Computed properties of Pd2Cl5F3 (Cm)

This crystal was derived from PdF4 (Fdd2) by replacing 62.5% of the F by Cl in an ordered pattern.

Method
Our DFT code relaxed the cell in r2SCAN, with our DFT code's soft PAW datasets, plane waves to 500 eV, Gaussian smearing of 0.1 eV. That geometry also served for the hybrid HSE06 (VASP). A copy was also relaxed with PBEsol (our DFT code) and the machine-learned potential PET-MAD-S 1.6.

Computing times, on virtual CPUs of a shared AMD EPYC server
Method | k-points | One run
r2SCAN (our DFT code) | 7×7×7 | 4.2 min on 1 CPU
PBEsol (our DFT code) | 7×7×7 | 2.5 min on 1 CPU
r2SCAN+SOC (our DFT code) | 7×7×7 | 3.5 min on 4 CPUs
MN12-SX (VASP) | 4×4×4 | not given
HSE06 (VASP) | 4×4×4 | not given
PET-MAD-S 1.6 | n/a | under 1 s on 1 CPU
PBEsol+DMFT (w2dynamics) | 6×6×6 | not given
One run is the wall time to compute the 10-atom cell from scratch, at fixed geometry with those k-points, plus any analysis of its bands, orbitals and charges, which differs between methods. DMFT's k-points and times are for primitive cells, which can have fewer atoms, and one run covers its bands and all the iterations of its loop.

Structure
{"space_group": "Cm (No. 8)", "abc_angstrom": [9.582, 7.722, 7.011], "angles": [90, 131.96, 90], "sites": [["Cl", "4b", 0.0033, 0.2104, 0.7572], ["F", "2a", 0.6981, 0, 0.2439], ["F", "2a", 0.3292, 0, 0.8708], ["Cl", "4b", 0.0019, 0.197, 0.2502], ["Cl", "2a", 0.6792, 0, 0.6824], ["F", "2a", 0.2873, 0, 0.2385], ["Pd", "2a", 0.9992, 0, 0.9732], ["Pd", "2a", 0.4966, 0, 0.2304]]}

Properties
Property | Method and value
Band gap (eV) | r2SCAN gives 0.39, HSE06 gives 1.34, PBEsol gives 0.13
Formation energy (eV/atom) | r2SCAN gives −0.765, PBEsol gives −0.664, PET-MAD-S 1.6 gives −0.750
Volume per atom (Å³) | r2SCAN gives 19.29, PBEsol gives 18.68, PET-MAD-S 1.6 gives 19.26
Bulk modulus (GPa) | PET-MAD-S 1.6 gives 33
Harmonic-mean electron mass (m_e) | r2SCAN gives 0.685

In r2SCAN the gap is nearly direct; the valence edge is mainly Cl p. The hybrid MN12-SX in the program VASP disagrees on the band gap, giving 1.73 eV. Dynamical mean-field theory (PBEsol+DMFT in w2dynamics; U = 5.2 eV and J = 0.7 eV on Pd d; a static U of 4 eV on Cl p and 12 eV on F p) describes the paramagnet at 600 K. Such results depend on U and J, and a gap is typically 0.6 eV off. The paramagnet is an insulator, whose states are 12% Pd d just below the gap and 48% just above. It has a gap of about 0.8 eV and no large unscreened d moment.

Stability
At 0 K, r2SCAN finds no imaginary vibration at the zone centre.